Tetragonal CaAg2SiSe4 from first principles

This crystal was modelled from BaAg2SiSe4 (I-42m) by replacing Ba by Ca.

Structure relaxed by r2SCAN in our DFT code. Relaxed separately: the hybrid HSE06 (our DFT code), PBEsol (our DFT code) and the machine-learned potential SevenNet-0.

Computing times, on virtual CPUs of a shared AMD EPYC server
Method | k-points | One run
r2SCAN (our DFT code) | 8×8×8 | 1.8 min on 1 CPU
r2SCAN (VASP) | 8×8×8 | not given
PBEsol (our DFT code) | 8×8×8 | 65 s on 1 CPU
TASK (VASP) | 8×8×8 | not given
HSE06 (our DFT code) | 8×8×8 | 96 s on 16 CPUs
SevenNet-0 | n/a | under 1 s on 1 CPU
One run is the wall time to compute the 8-atom cell from scratch, at fixed geometry with those k-points, plus any analysis of its bands, orbitals and charges, which differs between methods.

A machine-learned potential finds that this structure, once disturbed, distorts and gains at least 12 meV per atom. The density of states is a broadened average over interpolated bands, and can be 20% or more from the value at the Fermi level itself.

The crystal is tetragonal (I-42m). Its primitive cell in extended XYZ format, in Å:
8
Lattice="-3.6274 3.6274 3.6753 3.6274 -3.6274 3.6753 3.6274 3.6274 -3.6753" pbc="T T T"
Si 0 0 3.675
Se 1.322 1.322 2.372
Se 1.322 -1.322 4.978
Se 2.305 2.305 -1.303
Se -1.322 1.322 4.978
Ag 0 3.627 1.838
Ag 3.627 0 1.838
Ca 0 0 0

Property | r2SCAN | HSE06 | PBEsol | SevenNet-0
Band gap (eV) | 0.15 | 0.62 | 0.00 | n/a
Formation energy (eV/atom) | −0.798 | −0.798 | −0.655 | −0.703
Volume per atom (Å³) | 24.18 | 24.46 | 23.20 | 24.72
Density of states at E_F (states/eV per atom) | n/a | n/a | 0.02 | n/a
Highest phonon at Γ (cm⁻¹) | n/a | n/a | 400 | 370

At 0 K, PBEsol finds it unstable, with imaginary vibration at the zone centre (down to 42i cm⁻¹).